La2Mn3CoGe4 (C222)

La2Mn3CoGe4 was derived from LaMn2Ge2 (I4/mmm) by replacing 25% of the Mn by Co in an ordered pattern.

The DFT code relaxed the cell in r2SCAN, with the DFT code's soft PAW datasets, plane waves to 500 eV, Gaussian smearing of 0.1 eV. A copy was also relaxed with the hybrid HSEsol.

Computing times, on virtual CPUs of a shared AMD EPYC server
Method | k-points | One run
r2SCAN | 6×7×7 | 3.3 min on 2 CPUs
HSEsol | 6×7×7 | 5.4 min on 16 CPUs
PBEsol+DMFT (w2dynamics) | 6×6×6 | not given
One run is the wall time to compute the 10-atom cell from scratch, at fixed geometry with those k-points, plus any analysis of its bands, orbitals and charges, which differs between methods. DMFT's k-points and times are for primitive cells, which can have fewer atoms, and one run covers its bands and all the iterations of its loop.

r2SCAN tends to overstate a metal's moments. The formation energy's elemental references include antiferromagnetic fcc Mn. HSEsol tends to make a metal's bands too wide and its moments too large, so a GGA is often nearer to measurement. HSEsol is HSE06's screened hybrid on PBEsol in place of PBE. Bulk La2Mn3CoGe4 was computed with parallel spins. At its relaxed geometry under PBEsol, one antiparallel start ends within 15 meV per magnetic atom, so the true order is left open. That test may not hold for r2SCAN, which finds much larger moments.

The crystal is orthorhombic (C222). Its primitive cell in POSCAR format:
La2Mn3CoGe4
1.0
-4.2018 4.2018 0
-4.2016 -4.2016 0
2.1008 2.1008 5.4715
Co Mn Ge La
1 3 4 2
Direct
0.75 0.5 0.5
0.25 0 0.5
0.75 0 0.5
0.25 0.5 0.5
0.9934 0.3862 0.7598
0.5066 0.8736 0.7598
0.5066 0.1264 0.2402
0.9934 0.6138 0.2402
0.999 0 0
0.501 0.5 0

Formation energy (eV/atom): r2SCAN gives −0.589
Spin moment per atom (μB): r2SCAN gives 1.33, HSEsol gives 1.37
Volume per atom (Å³): r2SCAN gives 19.32, HSEsol gives 19.20

It has no band gap in r2SCAN. It has none in HSEsol either. PBEsol in a DFT program disagrees on the spin moment per atom, giving 0.53 μB. Dynamical mean-field theory (PBEsol+DMFT in w2dynamics; U = 7.3 eV and J = 0.88 eV on Co d; U = 6 eV and J = 0.76 eV on Mn d; no 4f states) describes the paramagnet at 600 K. Such results depend on U and J. The paramagnet is a bad metal, in which d electrons of Mn scatter too strongly to form quasiparticles, so it has no mass enhancement. It has unscreened d moments of up to 3.4 μB.

At 0 K, r2SCAN finds it unstable, with imaginary vibration at the zone centre (down to 61i cm⁻¹), though PBEsol in a DFT program finds no imaginary vibration at the zone centre. Its r2SCAN energy of mixing from LaMn2Ge2 and LaCo2Ge2 in the I4/mmm structure is +7 meV/atom.